Relaxed structures: GeSi5C5Sn

Shear strain was applied to GeSi5C5Sn between [100] and [010]. The strain is the decrease of the right angle between them, in hundredths of a radian. Indices refer to the conventional cell of the ordered crystal (Cm). Only the atoms relaxed in the strained cells.

GeSi5C5Sn (Cm), relaxed in PBEsol (GPAW):
{"group": "Cm", "cell": {"a": 12.295, "b": 3.231, "c": 7.912, "beta": 105.06}, "sites": [["C", "2a", 0.0214, 0, 0.6852], ["C", "2a", 0.1885, 0.5, 0.9701], ["C", "2a", 0.2442, 0.5, 0.6122], ["C", "2a", 0.321, 0, 0.3087], ["C", "2a", 0.3983, 0, 0.924], ["Ge", "2a", 0.0758, 0, 0.2557], ["Si", "2a", 0.0542, 0.5, 0.0508], ["Si", "2a", 0.1176, 0.5, 0.7267], ["Si", "2a", 0.2344, 0, 0.4728], ["Si", "2a", 0.2763, 0, 0.0527], ["Si", "2a", 0.3891, 0.5, 0.7867], ["Sn", "2a", 0.4292, 0.5, 0.4046]]}

GeSi5C5Sn (Cm), +1.2% shear strain between [100] and [010], relaxed in PBEsol (GPAW):
12
Lattice="-0.0194 -3.231 0 6.1572 1.6524 -0.0001 -2.0558 -0.0123 7.6407" pbc="T T T"
Si 0.552 -1.613 0.388
Si 3.288 0.017 0.402
Ge 0.407 0.004 1.954
C 3.312 0.017 2.359
Sn 4.436 -1.607 3.091
Si 1.91 0.017 3.612
C 1.734 -1.6 4.678
C -1.146 -0.002 5.235
Si -0.058 -1.615 5.552
Si 3.157 -1.593 6.011
C 2.997 0.022 7.06
C 0.313 -1.613 7.412

GeSi5C5Sn (Cm), +2.4% shear strain between [100] and [010], relaxed in PBEsol (GPAW):
12
Lattice="-0.0388 -3.231 0 6.1669 1.6892 -0.0001 -2.0558 -0.0246 7.6407" pbc="T T T"
Si 0.543 -1.61 0.388
Si 3.288 0.034 0.403
Ge 0.406 0.008 1.954
C 3.312 0.033 2.358
Sn 4.426 -1.598 3.091
Si 1.91 0.033 3.612
C 1.725 -1.584 4.678
C -1.146 -0.005 5.235
Si -0.067 -1.615 5.552
Si 3.148 -1.571 6.011
C 2.998 0.043 7.06
C 0.304 -1.611 7.412

GeSi5C5Sn (Cm), +3.6% shear strain between [100] and [010], relaxed in PBEsol (GPAW):
12
Lattice="-0.0582 -3.231 0 6.1766 1.7261 -0.0001 -2.0558 -0.037 7.6407" pbc="T T T"
Si 0.534 -1.607 0.389
Si 3.288 0.051 0.403
Ge 0.406 0.013 1.954
C 3.311 0.05 2.358
Sn 4.416 -1.588 3.091
Si 1.909 0.049 3.612
C 1.717 -1.569 4.678
C -1.146 -0.007 5.235
Si -0.077 -1.614 5.552
Si 3.138 -1.549 6.011
C 2.998 0.064 7.061
C 0.293 -1.609 7.411
